Relaxed structures: Sc2InN3

In Sc2InN3, one N atom in 12 (next to 6 Sc) was replaced by C, O or S. All runs used one cell of 24 atoms, in which the atoms and the lattice relaxed.

C substituting for N (next to 6 Sc) in Sc2InN3 (P-3m1), 1 in 12, relaxed in PBEsol:
{"group": "P-3m1", "cell": {"a": 6.452, "c": 7.804}, "sites": [["C", "1a", 0, 0, 0], ["In", "1b", 0, 0, 0.5], ["In", "3f", 0, 0.5, 0.5], ["N", "2d", "1/3", "2/3", 0.6761], ["N", "3e", 0, 0.5, 0], ["N", "6i", 0.1674, 0.3348, 0.3254], ["Sc", "2d", "1/3", "2/3", 0.1645], ["Sc", "6i", 0.1673, 0.3346, 0.8332]]}

O substituting for N (next to 6 Sc) in Sc2InN3 (P-3m1), 1 in 12, relaxed in PBEsol:
{"group": "P-3m1", "cell": {"a": 6.422, "c": 7.787}, "sites": [["In", "1b", 0, 0, 0.5], ["In", "3f", 0, 0.5, 0.5], ["N", "2d", "1/3", "2/3", 0.6772], ["N", "3e", 0, 0.5, 0], ["N", "6i", 0.166, 0.3319, 0.3237], ["O", "1a", 0, 0, 0], ["Sc", "2d", "1/3", "2/3", 0.1637], ["Sc", "6i", 0.1693, 0.3387, 0.8337]]}

S substituting for N (next to 6 Sc) in Sc2InN3 (P-3m1), 1 in 12, relaxed in PBEsol:
{"group": "P-3m1", "cell": {"a": 6.517, "c": 7.891}, "sites": [["In", "1b", 0, 0, 0.5], ["In", "3f", 0, 0.5, 0.5], ["N", "2d", "1/3", "2/3", 0.6719], ["N", "3e", 0, 0.5, 0], ["N", "6i", 0.1674, 0.3348, 0.3271], ["S", "1a", 0, 0, 0], ["Sc", "2d", "1/3", "2/3", 0.1619], ["Sc", "6i", 0.1757, 0.3514, 0.8246]]}
